AuCu4In3 (Pmm2)

This crystal was built from AuCu4Sn3 (Pmm2; itself made from SnCu by substitution) by replacing Sn by In.

How was it computed?
Our DFT code relaxed the cell in r2SCAN, with our DFT code's soft PAW datasets, plane waves to 500 eV, Gaussian smearing of 0.1 eV. A copy was also relaxed with the hybrid HISS+SOC (our DFT code) and the machine-learned potential PET-OMAD-S.

Computing times, on virtual CPUs of a shared AMD EPYC server
Method | k-points | One run
r2SCAN (our DFT code) | 10×8×6 | 3 min on 1 CPU
r2SCAN+SOC (our DFT code) | 10×8×6 | 2.8 min on 4 CPUs
MS-B86bl (VASP) | 10×8×6 | not given
HISS+SOC (our DFT code) | 8×7×5 | 5.3 min on 16 CPUs
PET-OMAD-S | n/a | under 1 s on 1 CPU
One run is the wall time to compute the 8-atom cell from scratch, at fixed geometry with those k-points, plus any analysis of its bands, orbitals and charges, which differs between methods.

A machine-learned potential finds that this structure, once disturbed, distorts and gains at least 57 meV per atom. HISS+SOC tends to make a metal's bands too wide and its moments too large, so a GGA is often nearer to measurement. HISS is a doubly range-separated hybrid on PBE, with exact exchange only at middle range. The density of states is a broadened average over interpolated bands, and can be 20% or more from the value at the Fermi level itself.

Where are the atoms?
The crystal is orthorhombic (Pmm2). Its primitive cell in POSCAR format:
AuCu4In3
1.0
4.1677 0 0
0 4.8586 0
0 0 7.1526
Cu In Au
4 3 1
Direct
0 0.7475 0.0044
0 0.2525 0.0044
0.5 0.7493 0.4948
0.5 0.2507 0.4948
0 0.5 0.6672
0.5 0 0.8402
0 0 0.3315
0.5 0.5 0.1628

What is known of its stability?
At 0 K, r2SCAN finds no imaginary vibration at the zone centre, though PBEsol in our DFT code finds it unstable against strain. In r2SCAN it is unstable against its elements.

What does the calculation predict?
Property | r2SCAN | HISS+SOC | PET-OMAD-S
Formation energy (eV/atom) | 0.049 | n/a | 0.086
Volume per atom (Å³) | 18.10 | 18.45 | 17.73
Density of states within 0.4 eV of E_F (states/eV per atom) | 0.38 | 0.30 | n/a

It has no band gap in r2SCAN. It has none in HISS+SOC either.